Relaxed structures: WMoN2

One point defect at a time was put into WMoN2: Mo vacancy (site 1 of 2); Mo vacancy (site 2 of 2). The perfect cell has 32 atoms. Its lattice was held, and the atoms relaxed.

A neutral Mo vacancy (site 1 of 2) in WMoN2 (P3m1), 32-atom cell, relaxed in LDA (VASP):
{"group": "P3m1", "cell": {"a": 5.65, "c": 11.345}, "sites": [["Mo", "1a", 0, 0, 0.0166], ["Mo", "3d", 0.0024, 0.5012, 0.2484], ["Mo", "3d", 0.5011, 0.0021, 0.0036], ["N", "1b", "1/3", "2/3", 0.6289], ["N", "1b", "1/3", "2/3", 0.8701], ["N", "1c", "2/3", "1/3", 0.1323], ["N", "1c", "2/3", "1/3", 0.366], ["N", "3d", 0.1671, 0.3341, 0.1263], ["N", "3d", 0.1676, 0.3352, 0.3735], ["N", "3d", 0.3333, 0.1666, 0.6316], ["N", "3d", 0.3339, 0.1669, 0.8692], ["W", "1a", 0, 0, 0.4841], ["W", "1a", 0, 0, 0.7514], ["W", "3d", 0.5006, 0.0011, 0.7511], ["W", "3d", 0.5018, 0.0035, 0.497]]}

A neutral Mo vacancy (site 2 of 2) in WMoN2 (P3m1), 32-atom cell, relaxed in LDA (VASP):
{"group": "P3m1", "cell": {"a": 5.65, "c": 11.345}, "sites": [["Mo", "1a", 0, 0, 0.2397], ["Mo", "3d", 0.0019, 0.501, 0.0026], ["Mo", "3d", 0.0054, 0.5027, 0.2469], ["N", "1b", "1/3", "2/3", 0.6323], ["N", "1b", "1/3", "2/3", 0.8717], ["N", "1c", "2/3", "1/3", 0.1247], ["N", "1c", "2/3", "1/3", 0.3693], ["N", "3d", 0.1665, 0.3329, 0.3702], ["N", "3d", 0.1675, 0.3351, 0.1269], ["N", "3d", 0.3326, 0.1663, 0.6325], ["N", "3d", 0.3365, 0.1683, 0.8708], ["W", "1a", 0, 0, 0.4975], ["W", "1a", 0, 0, 0.7589], ["W", "3d", 0, 0.5, 0.4983], ["W", "3d", 0.5019, 0.0037, 0.7531]]}
